Relaxed structures: C

Biaxial strain was applied to pure C in the (001) plane. Positive strain is tensile. The atoms and the rest of the lattice relaxed, so that the only stress is the imposed one.

C (Fd-3m), +1.2% biaxial strain in the (001) plane, relaxed in PBEsol (GPAW):
{"group": "I4_1/amd", "origin": 2, "cell": {"a": 2.541, "c": 3.54}, "sites": [["C", "4a", 0, 0.25, 0.875]]}

C (Fd-3m), +1.2% biaxial strain in the (001) plane, relaxed in vdW-DF-cx (VASP):
{"group": "I4_1/amd", "origin": 2, "cell": {"a": 2.552, "c": 3.556}, "sites": [["C", "4a", 0, 0.25, 0.875]]}

C (Fd-3m), +1.2% biaxial strain in the (001) plane, relaxed in PBE (SIESTA):
{"group": "I4_1/amd", "origin": 2, "cell": {"a": 2.572, "c": 3.584}, "sites": [["C", "4a", 0, 0.25, 0.875]]}

C (Fd-3m), +2.4% biaxial strain in the (001) plane, relaxed in PBEsol (GPAW):
{"group": "I4_1/amd", "origin": 2, "cell": {"a": 2.571, "c": 3.529}, "sites": [["C", "4a", 0, 0.25, 0.875]]}

C (Fd-3m), +2.4% biaxial strain in the (001) plane, relaxed in vdW-DF-cx (VASP):
{"group": "I4_1/amd", "origin": 2, "cell": {"a": 2.583, "c": 3.545}, "sites": [["C", "4a", 0, 0.25, 0.875]]}

C (Fd-3m), +2.4% biaxial strain in the (001) plane, relaxed in PBE (SIESTA):
{"group": "I4_1/amd", "origin": 2, "cell": {"a": 2.603, "c": 3.574}, "sites": [["C", "4a", 0, 0.25, 0.875]]}

C (Fd-3m), +3.6% biaxial strain in the (001) plane, relaxed in PBEsol (GPAW):
{"group": "I4_1/amd", "origin": 2, "cell": {"a": 2.601, "c": 3.518}, "sites": [["C", "4a", 0, 0.25, 0.875]]}

C (Fd-3m), +3.6% biaxial strain in the (001) plane, relaxed in vdW-DF-cx (VASP):
{"group": "I4_1/amd", "origin": 2, "cell": {"a": 2.613, "c": 3.535}, "sites": [["C", "4a", 0, 0.25, 0.875]]}

C (Fd-3m), +3.6% biaxial strain in the (001) plane, relaxed in PBE (SIESTA):
{"group": "I4_1/amd", "origin": 2, "cell": {"a": 2.633, "c": 3.564}, "sites": [["C", "4a", 0, 0.25, 0.875]]}

C (Fd-3m), +3.6% biaxial strain in the (001) plane, other dimensions held, relaxed in PBEsol (GPAW):
{"group": "I4_1/amd", "origin": 2, "cell": {"a": 2.601, "c": 3.551}, "sites": [["C", "4a", 0, 0.25, 0.875]]}

C (Fd-3m), +3.6% biaxial strain in the (001) plane, other dimensions held, relaxed in vdW-DF-cx (VASP):
{"group": "I4_1/amd", "origin": 2, "cell": {"a": 2.613, "c": 3.567}, "sites": [["C", "4a", 0, 0.25, 0.875]]}

C (Fd-3m), +3.6% biaxial strain in the (001) plane, other dimensions held, relaxed in PBE (SIESTA):
{"group": "I4_1/amd", "origin": 2, "cell": {"a": 2.633, "c": 3.594}, "sites": [["C", "4a", 0, 0.25, 0.875]]}
